Relaxed structures: LaOs2Zn2C

In LaOs2Zn2C, every Zn atom was replaced by Ga, Cd or Hg. Each began in the structure of LaOs2Zn2C, and the atoms and the lattice relaxed within its symmetry.

LaOs2Zn2C (P4/mmm), relaxed in LDA (our DFT code):
{"group": "P4/mmm", "cell": {"a": 4.056, "c": 5.563}, "sites": [["C", "1b", 0, 0, 0.5], ["La", "1a", 0, 0, 0], ["Os", "2e", 0, 0.5, 0.5], ["Zn", "2h", 0.5, 0.5, 0.2157]]}

LaOs2Zn2C (P4/mmm), relaxed in OFR2 (VASP):
{"group": "P4/mmm", "cell": {"a": 4.105, "c": 5.608}, "sites": [["C", "1b", 0, 0, 0.5], ["La", "1a", 0, 0, 0], ["Os", "2e", 0, 0.5, 0.5], ["Zn", "2h", 0.5, 0.5, 0.2173]]}

LaOs2Zn2C (P4/mmm), relaxed in r2SCAN+SOC (our DFT code):
{"group": "P4/mmm", "cell": {"a": 4.099, "c": 5.689}, "sites": [["C", "1b", 0, 0, 0.5], ["La", "1a", 0, 0, 0], ["Os", "2e", 0, 0.5, 0.5], ["Zn", "2h", 0.5, 0.5, 0.2169]]}

LaOs2Ga2C (P4/mmm), unstable to distortion according to a learned potential, relaxed in PBEsol (VASP):
{"group": "P4/mmm", "cell": {"a": 4.119, "c": 5.612}, "sites": [["C", "1b", 0, 0, 0.5], ["Ga", "2h", 0.5, 0.5, 0.2204], ["La", "1a", 0, 0, 0], ["Os", "2e", 0, 0.5, 0.5]]}

LaOs2Ga2C (P4/mmm), unstable to distortion according to a learned potential, relaxed in LDA (our DFT code):
{"group": "P4/mmm", "cell": {"a": 4.089, "c": 5.563}, "sites": [["C", "1b", 0, 0, 0.5], ["Ga", "2h", 0.5, 0.5, 0.22], ["La", "1a", 0, 0, 0], ["Os", "2e", 0, 0.5, 0.5]]}

LaOs2Ga2C (P4/mmm), unstable to distortion according to a learned potential, relaxed in OFR2 (VASP):
{"group": "P4/mmm", "cell": {"a": 4.135, "c": 5.603}, "sites": [["C", "1b", 0, 0, 0.5], ["Ga", "2h", 0.5, 0.5, 0.2209], ["La", "1a", 0, 0, 0], ["Os", "2e", 0, 0.5, 0.5]]}

LaOs2Ga2C (P4/mmm), unstable to distortion according to a learned potential, relaxed in r2SCAN+SOC (our DFT code):
{"group": "P4/mmm", "cell": {"a": 4.138, "c": 5.662}, "sites": [["C", "1b", 0, 0, 0.5], ["Ga", "2h", 0.5, 0.5, 0.2222], ["La", "1a", 0, 0, 0], ["Os", "2e", 0, 0.5, 0.5]]}

LaOs2Ga2C (P4/mmm), unstable to distortion according to a learned potential, relaxed in HSE06 (our DFT code):
{"group": "P4/mmm", "cell": {"a": 4.123, "c": 5.675}, "sites": [["C", "1b", 0, 0, 0.5], ["Ga", "2h", 0.5, 0.5, 0.2247], ["La", "1a", 0, 0, 0], ["Os", "2e", 0, 0.5, 0.5]]}

LaOs2Cd2C (P4/mmm), unstable to distortion according to a learned potential, relaxed in PBEsol (VASP):
{"group": "P4/mmm", "cell": {"a": 4.148, "c": 6.176}, "sites": [["C", "1b", 0, 0, 0.5], ["Cd", "2h", 0.5, 0.5, 0.2141], ["La", "1a", 0, 0, 0], ["Os", "2e", 0, 0.5, 0.5]]}

LaOs2Cd2C (P4/mmm), unstable to distortion according to a learned potential, relaxed in LDA (our DFT code):
{"group": "P4/mmm", "cell": {"a": 4.116, "c": 6.096}, "sites": [["C", "1b", 0, 0, 0.5], ["Cd", "2h", 0.5, 0.5, 0.214], ["La", "1a", 0, 0, 0], ["Os", "2e", 0, 0.5, 0.5]]}

LaOs2Cd2C (P4/mmm), unstable to distortion according to a learned potential, relaxed in OFR2 (VASP):
{"group": "P4/mmm", "cell": {"a": 4.168, "c": 6.163}, "sites": [["C", "1b", 0, 0, 0.5], ["Cd", "2h", 0.5, 0.5, 0.2149], ["La", "1a", 0, 0, 0], ["Os", "2e", 0, 0.5, 0.5]]}

LaOs2Cd2C (P4/mmm), unstable to distortion according to a learned potential, relaxed in r2SCAN+SOC (our DFT code):
{"group": "P4/mmm", "cell": {"a": 4.164, "c": 6.242}, "sites": [["C", "1b", 0, 0, 0.5], ["Cd", "2h", 0.5, 0.5, 0.2148], ["La", "1a", 0, 0, 0], ["Os", "2e", 0, 0.5, 0.5]]}

LaOs2Cd2C (P4/mmm), unstable to distortion according to a learned potential, relaxed in HSE06 (our DFT code):
{"group": "P4/mmm", "cell": {"a": 4.159, "c": 6.208}, "sites": [["C", "1b", 0, 0, 0.5], ["Cd", "2h", 0.5, 0.5, 0.2166], ["La", "1a", 0, 0, 0], ["Os", "2e", 0, 0.5, 0.5]]}

LaOs2Hg2C (P4/mmm), unstable to distortion according to a learned potential, relaxed in PBEsol (VASP):
{"group": "P4/mmm", "cell": {"a": 4.13, "c": 6.335}, "sites": [["C", "1b", 0, 0, 0.5], ["Hg", "2h", 0.5, 0.5, 0.212], ["La", "1a", 0, 0, 0], ["Os", "2e", 0, 0.5, 0.5]]}

LaOs2Hg2C (P4/mmm), unstable to distortion according to a learned potential, relaxed in LDA (our DFT code):
{"group": "P4/mmm", "cell": {"a": 4.1, "c": 6.259}, "sites": [["C", "1b", 0, 0, 0.5], ["Hg", "2h", 0.5, 0.5, 0.2119], ["La", "1a", 0, 0, 0], ["Os", "2e", 0, 0.5, 0.5]]}

LaOs2Hg2C (P4/mmm), unstable to distortion according to a learned potential, relaxed in OFR2 (VASP):
{"group": "P4/mmm", "cell": {"a": 4.147, "c": 6.327}, "sites": [["C", "1b", 0, 0, 0.5], ["Hg", "2h", 0.5, 0.5, 0.2125], ["La", "1a", 0, 0, 0], ["Os", "2e", 0, 0.5, 0.5]]}

LaOs2Hg2C (P4/mmm), unstable to distortion according to a learned potential, relaxed in r2SCAN+SOC (our DFT code):
{"group": "P4/mmm", "cell": {"a": 4.144, "c": 6.376}, "sites": [["C", "1b", 0, 0, 0.5], ["Hg", "2h", 0.5, 0.5, 0.2123], ["La", "1a", 0, 0, 0], ["Os", "2e", 0, 0.5, 0.5]]}

LaOs2Hg2C (P4/mmm), unstable to distortion according to a learned potential, relaxed in HSE06 (our DFT code):
{"group": "P4/mmm", "cell": {"a": 4.14, "c": 6.336}, "sites": [["C", "1b", 0, 0, 0.5], ["Hg", "2h", 0.5, 0.5, 0.2135], ["La", "1a", 0, 0, 0], ["Os", "2e", 0, 0.5, 0.5]]}

LaOs2Hg2C (P4/mmm), held on the lattice of LaOs2Zn2C, relaxed in r2SCAN (our DFT code):
{"group": "P4/mmm", "cell": {"a": 4.106, "c": 5.668}, "sites": [["C", "1b", 0, 0, 0.5], ["Hg", "2h", 0.5, 0.5, 0.216], ["La", "1a", 0, 0, 0], ["Os", "2e", 0, 0.5, 0.5]]}

LaOs2Hg2C (P4/mmm), held on the lattice of LaOs2Zn2C, relaxed in PBEsol (VASP):
{"group": "P4/mmm", "cell": {"a": 4.088, "c": 5.619}, "sites": [["C", "1b", 0, 0, 0.5], ["Hg", "2h", 0.5, 0.5, 0.2161], ["La", "1a", 0, 0, 0], ["Os", "2e", 0, 0.5, 0.5]]}

LaOs2Hg2C (P4/mmm), held on the lattice of LaOs2Zn2C, relaxed in LDA (our DFT code):
{"group": "P4/mmm", "cell": {"a": 4.056, "c": 5.562}, "sites": [["C", "1b", 0, 0, 0.5], ["Hg", "2h", 0.5, 0.5, 0.2161], ["La", "1a", 0, 0, 0], ["Os", "2e", 0, 0.5, 0.5]]}

LaOs2Hg2C (P4/mmm), held on the lattice of LaOs2Zn2C, relaxed in OFR2 (VASP):
{"group": "P4/mmm", "cell": {"a": 4.105, "c": 5.608}, "sites": [["C", "1b", 0, 0, 0.5], ["Hg", "2h", 0.5, 0.5, 0.2167], ["La", "1a", 0, 0, 0], ["Os", "2e", 0, 0.5, 0.5]]}

LaOs2Hg2C (P4/mmm), held on the lattice of LaOs2Zn2C, relaxed in r2SCAN+SOC (our DFT code):
{"group": "P4/mmm", "cell": {"a": 4.099, "c": 5.689}, "sites": [["C", "1b", 0, 0, 0.5], ["Hg", "2h", 0.5, 0.5, 0.2153], ["La", "1a", 0, 0, 0], ["Os", "2e", 0, 0.5, 0.5]]}

LaOs2Hg2C (P4/mmm), held on the lattice of LaOs2Zn2C, relaxed in HSE06 (our DFT code):
{"group": "P4/mmm", "cell": {"a": 4.099, "c": 5.679}, "sites": [["C", "1b", 0, 0, 0.5], ["Hg", "2h", 0.5, 0.5, 0.216], ["La", "1a", 0, 0, 0], ["Os", "2e", 0, 0.5, 0.5]]}
